Relaxed structures: LuTaO4

In LuTaO4, every Lu atom was replaced by Al, V or La. Each began in the structure of LuTaO4, and the atoms and the lattice relaxed within its symmetry.

LuTaO4 (R-3m), unstable to distortion according to a learned potential, relaxed in r2SCAN (VASP):
{"group": "R-3m", "cell": {"a": 3.635, "c": 17.332}, "sites": [["Lu", "3b", 0, 0, 0.5], ["O", "6c", 0, 0, 0.1153], ["O", "6c", 0, 0, 0.3617], ["Ta", "3a", 0, 0, 0]]}

AlTaO4 (R-3m), unstable to distortion according to a learned potential, relaxed in PBE (VASP):
{"group": "R-3m", "cell": {"a": 3.514, "c": 16.337}, "sites": [["Al", "3b", 0, 0, 0.5], ["O", "6c", 0, 0, 0.1241], ["O", "6c", 0, 0, 0.3713], ["Ta", "3a", 0, 0, 0]]}

VTaO4 (R-3m), spin-polarized, unstable to distortion according to a learned potential, relaxed in r2SCAN (VASP):
{"group": "R-3m", "cell": {"a": 3.528, "c": 16.368}, "sites": [["O", "6c", 0, 0, 0.1224], ["O", "6c", 0, 0, 0.3686], ["Ta", "3a", 0, 0, 0], ["V", "3b", 0, 0, 0.5]]}

LaTaO4 (R-3m), unstable to distortion according to a learned potential, relaxed in PBE (VASP):
{"group": "R-3m", "cell": {"a": 3.803, "c": 18.066}, "sites": [["La", "3b", 0, 0, 0.5], ["O", "6c", 0, 0, 0.1102], ["O", "6c", 0, 0, 0.3556], ["Ta", "3a", 0, 0, 0]]}

VTaO4 (R-3m), held on the lattice of LuTaO4, spin-polarized, relaxed in PBE (VASP):
{"group": "R-3m", "cell": {"a": 3.664, "c": 17.443}, "sites": [["O", "6c", 0, 0, 0.1188], ["O", "6c", 0, 0, 0.3667], ["Ta", "3a", 0, 0, 0], ["V", "3b", 0, 0, 0.5]]}
